Monoclinic PtNb2S6 from first principles

The starting structure is a calculated one from the Open Quantum Materials Database.

How was it computed?
VASP relaxed the cell in r2SCAN+D3(BJ), with PBE PAW potentials (S, Nb_sv, Pt), a 450 eV cutoff, Gaussian smearing of 0.1 eV.

Computing times, on virtual CPUs of a shared Intel Xeon server
Method | k-points | One run
r2SCAN+D3(BJ) (VASP) | 10×10×10 | not given
r2SCAN+D3(BJ) (GPAW) | 10×10×10 | 40 min on 8 CPUs
OFR2 (VASP) | 10×10×10 | not given
r2SCAN+rVV10 (VASP) | 10×10×10 | not given
TM (VASP) | 10×10×10 | not given
One run is the wall time to compute the 9-atom cell from scratch, at fixed geometry with those k-points, plus any analysis of its bands, orbitals and charges, which differs between methods.

The formation energy's elemental references include the S8 molecule. The density of states is a broadened average over interpolated bands, and can be 20% or more from the value at the Fermi level itself. The k-mesh alone can make changes of about 3% in the density of states, so its trend here is hardly resolved.

What does the calculation predict?
Property | r2SCAN+D3(BJ)
Formation energy (eV/atom) | −1.048
Volume per atom (Å³) | 19.21
Density of states at E_F (states/eV per atom) | 0.13

It has no band gap in r2SCAN+D3(BJ), and the states at the Fermi level are mainly Nb d and S p.

Where are the atoms?
The crystal is monoclinic (C2/m). Its primitive cell in JSON:
{"lattice_angstrom": [[0.0, -3.2711, 0.0], [-5.9177, 1.6355, -0.1312], [-1.4062, 1.6355, -8.9618]], "species": ["S", "S", "S", "S", "S", "S", "Nb", "Nb", "Pt"], "fractional": [[0.9904, 0.2206, 0.7601], [0.0096, 0.7794, 0.2399], [0.7822, 0.6903, 0.874], [0.2178, 0.3097, 0.126], [0.6603, 0.779, 0.5417], [0.3397, 0.221, 0.4583], [0.6829, 0.0743, 0.2916], [0.3171, 0.9257, 0.7084], [0.0, 0.0, 0.0]]}